CdGeO2 (Cm)

CdGeO2 was built from MnGeO2 (Cmc21) by replacing Mn by Cd.

The geometry is from r2SCAN+rVV10 (VASP, 520 eV cutoff) under symmetry constraints. Single-point runs followed with the hybrid HSE06 (VASP). Values from rev-vdW-DF2 (VASP) follow a separate relaxation.

Computing times, on virtual CPUs of a shared Intel Xeon server
Method | k-points | One run
r2SCAN+rVV10 (VASP) | 11×8×11 | 4.1 min on 16 CPUs
rev-vdW-DF2 (VASP) | 11×8×11 | 2 min on 6 CPUs
MS0 (VASP) | 11×8×11 | 4.8 min on 6 CPUs
HSE06 (VASP) | 6×4×6 | 37 min on 16 CPUs
One run is the wall time to compute the 8-atom cell from scratch, at fixed geometry with those k-points, plus any analysis of its bands, orbitals and charges, which differs between methods.

The cell's proportions changed by 30% as it relaxed. To within 0.02 Å, the relaxed crystal has the higher symmetry Cmc21. A machine-learned potential finds that this structure, once disturbed, distorts and gains at least 58 meV per atom. In a test of crystals so near a higher symmetry, about one in twenty had stopped over 1 meV per atom short of its minimum.

The crystal is monoclinic (Cm). Its primitive cell in extended XYZ format, in Å:
8
Lattice="0 -3.0273 0 -5.3815 0 -0.0005 -0.0009 -1.5137 -6.6882" pbc="T T T"
O -4.841 -1.514 -6.315
O -2.149 -3.027 -0.374
O -1.344 -1.514 -2.545
O -4.034 -3.027 -4.145
Cd -2.394 -1.514 -4.652
Cd -5.085 -3.027 -2.037
Ge -2.707 -1.514 -1.342
Ge -0.016 -3.027 -5.345

Cd has 4 O at 2.29 to 2.42 Å; Ge has 3 O at 1.82 to 1.88 Å.

Property | r2SCAN+rVV10 | HSE06 | rev-vdW-DF2
Band gap (eV) | 1.67 | 2.22 | 1.41
Formation energy (eV/atom) | −1.271 | n/a | −1.203
Volume per atom (Å³) | 13.62 | n/a | 13.93
Harmonic-mean electron mass (m_e) | 0.457 | n/a | 0.514
Harmonic-mean hole mass (m_e) | 0.81 | n/a | 0.91

In r2SCAN+rVV10 the gap is indirect; the valence edge is mainly O p and Ge p; the conduction edge is mainly Cd s and O p.